Relaxed structures: MgSiO3

In MgSiO3, one Mg atom in 6 was replaced by Be, Er or Lu. All runs used one cell of 30 atoms, in which the atoms and the lattice relaxed.

MgSiO3 (Cmcm), relaxed in r2SCAN-L (VASP):
{"group": "Cmcm", "cell": {"a": 2.689, "b": 9.092, "c": 6.655}, "sites": [["Mg", "4c", 0, 0.2598, 0.25], ["O", "4c", 0, 0.0736, 0.75], ["O", "8f", 0, 0.3733, 0.5559], ["Si", "4a", 0, 0, 0]]}

Be substituting for Mg in MgSiO3 (Cmcm), 1 in 6, relaxed in r2SCAN (VASP):
30
Lattice="3.9998 4.5515 0.0466 -3.9998 4.5515 0.0466 0 0.0682 6.7257" pbc="T T T"
Si 1.332 4.562 0.074
O -2.667 5.641 0.395
O -0.053 5.621 0.385
O 2.718 5.621 0.385
Mg -0.075 2.309 1.61
O -1.391 3.826 1.722
O 1.332 3.849 1.708
Mg -1.259 6.86 1.656
O 0.056 8.378 1.768
Be -2.667 3.079 2.16
O -2.667 5.699 3.004
O -0.011 5.711 2.995
O 2.676 5.711 2.995
Si 1.332 4.596 3.343
Si -1.291 4.63 3.45
Si 3.956 4.63 3.45
O -2.667 3.417 3.734
O -0.01 3.449 3.789
O 2.675 3.449 3.789
O 0.018 0.717 5.016
Mg -1.332 2.207 5.139
Mg 1.332 2.291 5.051
O -1.353 5.268 5.063
O 1.332 5.263 5.076
Mg -0.003 6.758 5.186
O -2.667 3.45 6.311
O -0.014 3.423 6.383
O 2.679 3.423 6.383
Si -1.345 4.576 6.718
Si 0.01 9.127 6.765

Be substituting for Mg in MgSiO3 (Cmcm), 1 in 6, relaxed in PBEsol (VASP):
30
Lattice="4.013 4.5622 0.0413 -4.013 4.5622 0.0413 0 0.0603 6.7332" pbc="T T T"
Si 1.337 4.574 0.067
O -0.053 5.641 0.382
O 2.726 5.641 0.382
O -2.676 5.661 0.389
Mg -0.073 2.318 1.615
O -1.396 3.839 1.722
O 1.337 3.86 1.705
Mg -1.266 6.88 1.656
O 0.057 8.401 1.763
Be 1.337 7.621 2.192
O -2.676 5.716 3.003
O -0.008 5.731 2.996
O 2.682 5.731 2.996
Si 1.337 4.603 3.345
Si -1.298 4.634 3.441
Si 3.971 4.634 3.441
O -2.676 3.415 3.733
O -0.009 3.448 3.782
O 2.682 3.448 3.782
O 0.019 0.708 5.021
Mg -1.336 2.203 5.137
Mg 1.337 2.286 5.051
O -1.359 5.271 5.063
O 1.337 5.265 5.076
Mg -0.003 6.765 5.178
O -2.676 3.444 6.322
O -0.013 3.422 6.387
O 2.687 3.422 6.387
Si -1.35 4.58 6.721
Si 0.011 9.142 6.763

Be substituting for Mg in MgSiO3 (Cmcm), 1 in 6, relaxed in r2SCAN-L (VASP):
30
Lattice="4.0063 4.5584 0.0451 -4.0063 4.5584 0.0451 0 0.0658 6.7365" pbc="T T T"
Si 1.335 4.57 0.073
O -2.672 5.65 0.393
O -0.054 5.63 0.384
O 2.723 5.63 0.384
Mg -0.075 2.31 1.615
O -1.391 3.826 1.718
O 1.335 3.848 1.709
Mg -1.262 6.869 1.66
O 0.054 8.384 1.763
Be -2.672 3.1 2.156
O -2.672 5.707 3.007
O -0.013 5.717 2.999
O 2.683 5.717 2.999
Si 1.335 4.602 3.346
Si -1.292 4.637 3.458
Si 3.961 4.637 3.458
O -2.672 3.419 3.735
O -0.01 3.449 3.793
O 2.68 3.449 3.793
O 0.018 0.721 5.026
Mg -1.335 2.212 5.149
Mg 1.335 2.292 5.063
O -1.356 5.279 5.071
O 1.335 5.275 5.082
Mg -0.002 6.77 5.194
O -2.672 3.452 6.314
O -0.014 3.423 6.391
O 2.683 3.423 6.391
Si -1.347 4.579 6.726
Si 0.01 9.138 6.771

Lu substituting for Mg in MgSiO3 (Cmcm), 1 in 6, relaxed in r2SCAN (VASP):
{"group": "Amm2", "cell": {"a": 6.717, "b": 8.177, "c": 9.338}, "sites": [["Lu", "2a", 0, 0, 0.5891], ["Mg", "2b", 0.5, 0, 0.0675], ["Mg", "4d", 0, 0.1615, 0.1015], ["Mg", "4e", 0.5, 0.1678, 0.5688], ["O", "2a", 0, 0, 0.2628], ["O", "2b", 0.5, 0, 0.4008], ["O", "4c", 0.199, 0, 0.9609], ["O", "4c", 0.3033, 0, 0.7109], ["O", "4d", 0, 0.1703, 0.7743], ["O", "4e", 0.5, 0.1662, 0.9046], ["O", "8f", 0.2042, 0.1637, 0.4537], ["O", "8f", 0.3046, 0.1686, 0.2055], ["Si", "4c", 0.2565, 0, 0.3271], ["Si", "8f", 0.2514, 0.1677, 0.8367]]}

Lu substituting for Mg in MgSiO3 (Cmcm), 1 in 6, relaxed in PBEsol (VASP):
{"group": "Amm2", "cell": {"a": 6.738, "b": 8.267, "c": 9.301}, "sites": [["Lu", "2a", 0, 0, 0.5878], ["Mg", "2b", 0.5, 0, 0.0677], ["Mg", "4d", 0, 0.1598, 0.0997], ["Mg", "4e", 0.5, 0.1678, 0.57], ["O", "2a", 0, 0, 0.2642], ["O", "2b", 0.5, 0, 0.404], ["O", "4c", 0.1974, 0, 0.96], ["O", "4c", 0.3028, 0, 0.7091], ["O", "4d", 0, 0.1708, 0.768], ["O", "4e", 0.5, 0.1664, 0.9053], ["O", "8f", 0.2013, 0.1657, 0.4569], ["O", "8f", 0.3045, 0.1678, 0.2063], ["Si", "4c", 0.2568, 0, 0.3277], ["Si", "8f", 0.2519, 0.1677, 0.8359]]}

Lu substituting for Mg in MgSiO3 (Cmcm), 1 in 6, relaxed in r2SCAN-L (VASP):
{"group": "Amm2", "cell": {"a": 6.726, "b": 8.207, "c": 9.339}, "sites": [["Lu", "2a", 0, 0, 0.5891], ["Mg", "2b", 0.5, 0, 0.0677], ["Mg", "4d", 0, 0.1607, 0.101], ["Mg", "4e", 0.5, 0.1679, 0.5695], ["O", "2a", 0, 0, 0.2623], ["O", "2b", 0.5, 0, 0.4021], ["O", "4c", 0.1987, 0, 0.961], ["O", "4c", 0.3034, 0, 0.7104], ["O", "4d", 0, 0.1707, 0.7727], ["O", "4e", 0.5, 0.1663, 0.9054], ["O", "8f", 0.2038, 0.164, 0.4543], ["O", "8f", 0.3047, 0.1685, 0.2052], ["Si", "4c", 0.257, 0, 0.3269], ["Si", "8f", 0.2516, 0.1678, 0.8367]]}
